Computed properties of Mo2HfTiO8 (Immm)

Mo2HfTiO8 was modelled from ZrTiO4 (Cmmm; itself made from TiO2 by substitution) by replacing 50% of the Ti by Hf in an ordered pattern, then replacing Zr by Mo.

Method
We optimised the atoms and lattice with plane-wave PBEsol in VASP, keeping the symmetry. For comparison we relaxed it with the machine-learned potential MACE-MPA-0.

Computing times, on virtual CPUs of a shared server
Method | k-points | One run
PBEsol (VASP) | 7×7×7 | 3.3 min on 8 CPUs
MACE-MPA-0 | n/a | under 1 s on 1 CPU
One run is the wall time to compute the 12-atom cell from scratch, at fixed geometry with those k-points, plus any analysis of its bands, orbitals and charges, which differs between methods.

The density of states is a broadened average over interpolated bands, and can be 20% or more from the value at the Fermi level itself. PBEsol often misses the gap of magnetic compounds like this one. Bulk Mo2HfTiO8 was computed with parallel spins. At its relaxed geometry under PBEsol, one antiparallel start ends within 15 meV per magnetic atom, so the true order is left open.

Properties
Property | PBEsol | MACE-MPA-0
Formation energy (eV/atom) | −2.574 | n/a
Spin moment per atom (μB) | 0.33 | n/a
Volume per atom (Å³) | 11.32 | 12.06
Density of states within 0.4 eV of E_F (states/eV per atom) | 0.46 | n/a

It has no band gap in PBEsol, and the states at the Fermi level are mainly Mo d.

Stability
At 0 K, MACE-MPA-0 finds it unstable, with imaginary vibration at the zone centre (down to 121i cm⁻¹).

Structure
The crystal is orthorhombic (Immm). Its primitive cell in POSCAR format:
Mo2HfTiO8
1.0
-3.3252 3.0966 -3.2991
3.3252 -3.0966 -3.2991
-3.3252 -3.0966 3.2991
O Hf Ti Mo
8 1 1 2
Direct
0.6969 0.4564 0.7595
0.6969 0.9375 0.2405
0.8116 0 0.8116
0.8018 0.5 0.3018
0.1884 0 0.1884
0.1982 0.5 0.6982
0.3031 0.0625 0.7595
0.3031 0.5436 0.2405
0.5 0 0.5
0.5 0.5 0
0 0.2542 0.2542
0 0.7458 0.7458